Relaxed structures: SiGe

Hydrostatic pressure was applied to SiGe. The atoms and the lattice relaxed at each pressure.

SiGe (Imm2), at 0.5 GPa, relaxed in r2SCAN (VASP):
{"group": "Imm2", "cell": {"a": 3.911, "b": 6.762, "c": 6.77}, "sites": [["Ge", "4d", 0, 0.1835, 0.1787], ["Si", "4d", 0, 0.1749, 0.8214]]}

SiGe (Imm2), at 0.5 GPa, relaxed in PBEsol (Quantum ESPRESSO):
{"group": "Imm2", "cell": {"a": 3.909, "b": 6.757, "c": 6.765}, "sites": [["Ge", "4d", 0, 0.3165, 0.1786], ["Si", "4d", 0, 0.3252, 0.8214]]}

SiGe (Imm2), at 1 GPa, relaxed in r2SCAN (VASP):
{"group": "Imm2", "cell": {"a": 3.905, "b": 6.746, "c": 6.755}, "sites": [["Ge", "4d", 0, 0.1835, 0.1787], ["Si", "4d", 0, 0.175, 0.8213]]}

SiGe (Imm2), at 1 GPa, relaxed in PBEsol (Quantum ESPRESSO):
{"group": "Imm2", "cell": {"a": 3.902, "b": 6.74, "c": 6.75}, "sites": [["Ge", "4d", 0, 0.1836, 0.1787], ["Si", "4d", 0, 0.1749, 0.8213]]}

SiGe (Imm2), at 1.5 GPa, relaxed in r2SCAN (VASP):
{"group": "Imm2", "cell": {"a": 3.898, "b": 6.731, "c": 6.741}, "sites": [["Ge", "4d", 0, 0.1836, 0.1787], ["Si", "4d", 0, 0.175, 0.8213]]}

SiGe (Imm2), at 1.5 GPa, relaxed in PBEsol (Quantum ESPRESSO):
{"group": "Imm2", "cell": {"a": 3.895, "b": 6.724, "c": 6.735}, "sites": [["Ge", "4d", 0, 0.1836, 0.1787], ["Si", "4d", 0, 0.175, 0.8213]]}

SiGe (Imm2), at 2 GPa, relaxed in r2SCAN (VASP):
{"group": "Imm2", "cell": {"a": 3.891, "b": 6.717, "c": 6.727}, "sites": [["Ge", "4d", 0, 0.1836, 0.1788], ["Si", "4d", 0, 0.1751, 0.8212]]}

SiGe (Imm2), at 2 GPa, relaxed in PBEsol (Quantum ESPRESSO):
{"group": "Imm2", "cell": {"a": 3.889, "b": 6.709, "c": 6.72}, "sites": [["Ge", "4d", 0, 0.1837, 0.1787], ["Si", "4d", 0, 0.1751, 0.8213]]}
